Relaxed structures: Ti4CN3

A uniaxial stress strained Ti4CN3 along [001]. Positive strain is tensile. Indices refer to the conventional cell of the ordered crystal (Cmmm). On the cubic axes of the simpler crystal in which C and N aren't told apart, [001] is of the type <110>. The atoms and the rest of the lattice relaxed, so that the only stress is the imposed one.

Ti4CN3 (Cmmm), +1.2% uniaxial strain along [001], relaxed in PBE (VASP):
{"group": "Cmmm", "cell": {"a": 6.02, "b": 8.53, "c": 3.053}, "sites": [["C", "2c", 0, 0.5, 0.5], ["N", "2d", 0, 0, 0.5], ["N", "4e", 0.25, 0.25, 0], ["Ti", "4g", 0.2477, 0.5, 0], ["Ti", "4j", 0, 0.2523, 0.5]]}

Ti4CN3 (Cmmm), +2.4% uniaxial strain along [001], relaxed in PBE (VASP):
{"group": "Cmmm", "cell": {"a": 6.003, "b": 8.511, "c": 3.089}, "sites": [["C", "2c", 0, 0.5, 0.5], ["N", "2d", 0, 0, 0.5], ["N", "4e", 0.25, 0.25, 0], ["Ti", "4g", 0.2475, 0.5, 0], ["Ti", "4j", 0, 0.2519, 0.5]]}

Ti4CN3 (Cmmm), +3.6% uniaxial strain along [001], relaxed in PBE (VASP):
{"group": "Cmmm", "cell": {"a": 5.988, "b": 8.491, "c": 3.125}, "sites": [["C", "2c", 0, 0.5, 0.5], ["N", "2d", 0, 0, 0.5], ["N", "4e", 0.25, 0.25, 0], ["Ti", "4g", 0.2472, 0.5, 0], ["Ti", "4j", 0, 0.2515, 0.5]]}

Ti4CN3 (Cmmm), +3.6% uniaxial strain along [001], other dimensions held, relaxed in PBE (VASP):
{"group": "Cmmm", "cell": {"a": 6.039, "b": 8.547, "c": 3.125}, "sites": [["C", "2c", 0, 0.5, 0.5], ["N", "2d", 0, 0, 0.5], ["N", "4e", 0.25, 0.25, 0], ["Ti", "4g", 0.247, 0.5, 0], ["Ti", "4j", 0, 0.2518, 0.5]]}
